Relaxed structures: Rb2NiTe2

In Rb2NiTe2, one Te atom in 14 was replaced by P or Bi. All runs used one cell of 35 atoms, in which the atoms and the lattice relaxed.

Rb2NiTe2 (C2/m), relaxed in PBE:
{"group": "C2/m", "cell": {"a": 9.059, "b": 10.913, "c": 3.911, "beta": 115.54}, "sites": [["Ni", "2a", 0, 0, 0], ["Rb", "4h", 0, 0.3023, 0.5], ["Te", "4i", 0.2026, 0, 0.7023]]}

P substituting for Te in Rb2NiTe2 (C2/m), 1 in 14, spin-polarized, relaxed in PBE:
35
Lattice="0 10.8696 0 8.1427 0 -7.8035 -4.0696 -5.4348 -9.7526" pbc="T T T"
Rb 4.099 -2.135 -15.603
Rb 4.099 2.135 -15.603
Te 2.496 5.435 -15.606
Te 1.66 0 -13.661
Ni 4.15 5.435 -13.745
Rb 0.01 -3.28 -13.634
Rb 0.01 3.28 -13.634
Rb 4.074 -2.153 -11.689
Ni -0.004 0 -11.71
Rb 4.074 2.153 -11.689
Te 2.419 5.435 -11.698
Te 5.793 5.435 -11.719
Te 1.646 0 -9.752
Ni 4.106 5.435 -9.781
Rb -0.067 -3.333 -9.721
Te -1.652 0 -9.748
Te 6.492 0 -9.744
Rb -0.067 3.333 -9.721
Ni -3.985 5.435 -9.655
Ni 0.004 0 -7.794
Rb 4.065 2.158 -7.81
P -2.771 5.435 -7.796
Te 2.429 5.435 -7.831
Te 5.752 5.435 -7.815
Rb 4.065 8.712 -7.81
Rb -0.062 3.325 -5.895
Ni 4.08 5.435 -5.867
Rb -0.062 7.545 -5.895
Te -1.635 0 -5.822
Te 1.671 0 -5.84
Ni 0.033 0 -3.87
Te 2.416 5.435 -3.928
Rb 0.021 3.275 -1.97
Rb 0.021 7.595 -1.97
Te 1.724 0 -1.936

Bi substituting for Te in Rb2NiTe2 (C2/m), 1 in 14, spin-polarized, relaxed in PBE:
35
Lattice="0 10.9295 0 8.1945 0 -7.8634 -4.0922 -5.4648 -9.824" pbc="T T T"
Rb 4.072 -2.082 -15.726
Rb 4.072 2.082 -15.726
Te 2.517 5.465 -15.728
Rb 0.021 -3.319 -13.749
Te 1.663 0 -13.749
Rb 0.021 3.319 -13.749
Ni 4.048 5.465 -13.699
Rb 4.092 -2.179 -11.823
Ni 0.015 0 -11.787
Rb 4.092 2.179 -11.823
Te 5.757 5.465 -11.764
Te 2.37 5.465 -11.706
Te 6.474 0 -9.928
Rb 0.022 -3.285 -9.833
Te -1.636 0 -9.828
Te 1.681 0 -9.834
Rb 0.022 3.285 -9.833
Ni 4.087 5.465 -9.805
Ni 0.027 0 -7.877
Ni 8.147 0 -7.925
Rb 4.112 2.152 -7.89
Bi -2.478 5.465 -7.852
Te 5.744 5.465 -7.854
Rb 4.112 8.777 -7.89
Te 2.436 5.465 -7.831
Te -1.634 0 -5.93
Te 1.685 0 -5.909
Ni 4.097 5.465 -5.879
Rb 0.042 3.285 -5.842
Rb 0.042 7.645 -5.842
Ni 0.011 0 -3.957
Te 2.449 5.465 -3.915
Te 1.662 0 -1.99
Rb -0.002 3.291 -1.95
Rb -0.002 7.638 -1.95
